Trigonal VMo2Mn6Ni3 from first principles

The starting structure is that of VCo2Ni (R-3m), with Co replaced by Mn, and the V on one of its sites replaced by Mo.

VASP relaxed the atoms and the lattice in PBE, with PBE PAW potentials (V_pv, Mn_pv, Ni_pv, Mo_pv), a 520 eV cutoff, Gaussian smearing of 0.1 eV and 6×6×6 k-points along the computed cell's own vectors. The spins are collinear and spin–orbit coupling is left out, so no moment has an orbital part. An atom's moment is the part within a sphere round it, so the atoms' moments needn't add up to the cell's. In a test, such moments on V to Ni lay typically 0.2 to 0.4 μB from measured ordered moments. In a test, a search of spin orders like the one below ended with antiparallel spins for three in four known antiferromagnets, and with parallel ones for seven in eight ferromagnets.

Computing times, on virtual CPUs of a shared server
Method | k-points | Work | Runs | Total CPU time
PBE (VASP) | 6×6×6 | 1 cell of 12 atoms, relaxed | 7 | 16 h
A total includes any relaxation, mostly from another method's geometry, and further runs for band edges, spin states, other properties or references, whose cells and meshes can differ.

The PBE formation energy is against the pure elements, each relaxed by the same method, and has no fitted corrections. In a test on known compounds, such values lay typically 0.05 eV per atom from measured enthalpies, and over 0.18 in one case of ten.

The crystal is trigonal (R-3m). Its 12-atom cell in JSON:
{"lattice_angstrom": [[-5.1214, 0.0, 0.0], [2.5607, -4.4353, 0.0], [2.5607, 1.4784, 6.3395]], "species": ["V", "Mn", "Mn", "Mn", "Mn", "Mn", "Mn", "Ni", "Ni", "Ni", "Mo", "Mo"], "fractional": [[0.0, 0.0, 0.0], [0.4411, 0.7205, 0.6728], [0.9522, 0.2317, 0.6728], [0.9522, 0.7205, 0.6728], [0.5589, 0.2795, 0.3272], [0.0478, 0.7683, 0.3272], [0.0478, 0.2795, 0.3272], [0.5, 0.0, 0.0], [0.5, 0.5, 0.0], [0.0, 0.5, 0.0], [0.5581, 0.7791, 0.3372], [0.4419, 0.2209, 0.6628]]}

Spin moments in μB, in the same order of atoms:
PBE: −0.64 1.41 1.41 1.41 1.41 1.41 1.41 0.15 0.15 0.15 −0.40 −0.40

Net spin moment of the 12-atom cell: PBE gives 7.68 μB
Formation energy: PBE gives 0.058 eV/atom
Volume: PBE gives 12.00 Å³ per atom

In PBE the state given has antiparallel spins that don't cancel, and no gap or one of under 0.1 eV. Its spins started with sizes of 2.5 μB on V, 4 μB on Mn and 1.5 μB on Ni. The crystal was first relaxed from a start with parallel spins, and two other patterns of signs were then tried at that geometry. The first state is the one given. The nearest other had antiparallel spins that cancel, and lay 14 meV per atom of Mn or V above it. An order that wasn't tried may lie lower. The relaxation kept the symmetry of the atoms and their starting spins. Any distortions of under 0.02 Å were then averaged out.

As the formation energy is positive, the crystal is unstable against its elements in this method.